Crystal record: ZnY2 (P4/mmm)

This crystal was built from MgY2 (P4/mmm) by replacing Mg by Zn.

How was it computed?
We optimised the atoms and lattice with plane-wave r2SCAN in our DFT code, keeping the symmetry. For comparison we relaxed it with PBEsol (our DFT code).

Computing times, on virtual CPUs of a shared AMD EPYC server
Method | k-points | One run
r2SCAN (our DFT code) | 10×10×3 | 41 s on 1 CPU
PBEsol (our DFT code) | 10×10×3 | 23 s on 1 CPU
revTPSS (VASP) | 10×10×3 | not given
HSE06 (our DFT code) | 8×8×3 | 55 s on 4 CPUs
HSEsol+SOC (our DFT code) | 8×8×3 | 2.4 min on 12 CPUs
One run is the wall time to compute the 6-atom cell from scratch, at fixed geometry with those k-points, plus any analysis of its bands, orbitals and charges, which differs between methods.

The plasma energy is the unscreened one, from the bands' slopes on the Fermi surface, which was sampled on a fine grid of its own, and not on the k-mesh. It is not the plasmon's energy, which is shifted by transitions between bands. Among metals that have been measured, Drude fits to optical data mostly come within 10% of such values for simple and noble metals. They are up to about 40% lower for transition metals and their compounds, and lower still for strongly correlated ones. The mean over directions is a root mean square. The resistivity is only the part that phonons cause in a perfect, ordered crystal, by the Boltzmann equation with harmonic phonons and no thermal expansion. In tests, half of 74 compounds measured 1.1 to 2 times r2SCAN's value, or 1.2 to 2.1 times PBEsol's, in part from their defects. A quarter measured more, carbides often several times as much, and a few about a third less than was computed. With a mean free path under about 3 nm a real metal's resistivity begins to saturate. That is left out, and may be why PBEsol puts titanium's and vanadium's about 25% high. Vanadium's is 60% high in r2SCAN, which makes its coupling too strong. The mean over directions is the inverse of the mean conductivity, and is near a polycrystal's value.

What does the calculation predict?
Formation energy (eV/atom): r2SCAN gives −0.255, PBEsol gives −0.229
Volume per atom (Å³): r2SCAN gives 26.38, PBEsol gives 24.95
Resistivity from phonons at 300 K (mean over directions), in μΩ cm: r2SCAN gives 106.3, PBEsol gives 82.8
Drude plasma energy (mean over directions), in eV: r2SCAN gives 2.47, PBEsol gives 2.81

It has no band gap in r2SCAN, and the states at the Fermi level are mainly Y d. It has none in HSE06 or HSEsol+SOC either.

What is known of its stability?
At 0 K, r2SCAN finds no imaginary vibration in a supercell of 192 atoms.

Where are the atoms?
The crystal is tetragonal, P4/mmm (No. 123), with a = 3.559 Å, c = 12.492 Å. Its sites are Zn 2h (1/2, 1/2, 0.1407); Y 1a (0, 0, 0), 1d (1/2, 1/2, 1/2), 2g (0, 0, 0.2839).